Crystal record: HfSiGe2 (Pm)

HfSiGe2 was modelled from SnSiGe2 (Pm; itself made from SiGe by substitution) by rearranging the Si and Sn atoms into a pattern of space group P-4m2, then replacing Sn by Hf.

We optimised the atoms and lattice with plane-wave PBE in GPAW, keeping the symmetry.

Computing times, on virtual CPUs of a shared server
Method | k-points | One run
PBE (GPAW) | 9×9×6 | 1.9 min on 2 CPUs
r2SCAN+SOC (VASP) | 9×9×6 | not given
One run is the wall time to compute the 4-atom cell from scratch, at fixed geometry with those k-points, plus any analysis of its bands, orbitals and charges, which differs between methods.

The cell's proportions changed by 70% as it relaxed. A machine-learned potential finds that this structure, once disturbed, distorts and gains at least 141 meV per atom. The density of states is a broadened average over interpolated bands, and can be 20% or more from the value at the Fermi level itself. The Fermi velocity is from interpolated bands, which at times puts it 10 to 20% too low. A review of the runs doubts the formation energy, as the cell's symmetry or starting geometry may have kept it from a lower structure.

The crystal is monoclinic (Pm). Its primitive cell in extended XYZ format, in Å:
4
Lattice="-0.0018 4.0339 0.0013 -2.6197 -0.0017 1.5113 4.5089 0.0003 5.5305" pbc="T T T"
Si 4.244 0 5.368
Hf 1.125 2.017 2.872
Ge 1.003 2.016 5.639
Ge -0.757 -0.001 2.612

Property | PBE
Formation energy (eV/atom) | 0.083
Volume per atom (Å³) | 21.48
Density of states at E_F (states/eV per atom) | 0.59
Highest phonon at Γ (cm⁻¹) | 335
Mean Fermi velocity (10⁵ m/s) | 4.1

It has no band gap in PBE. Local-orbital PBE in the program CP2K has no result, as its relaxation didn't settle in 14 steps.

At 0 K, PBE finds no imaginary vibration at the zone centre. LDA in the program VASP and the machine-learned potential PET-OMat-S relax the crystal into a higher symmetry, or very nearly so. In PBE it is unstable against its elements.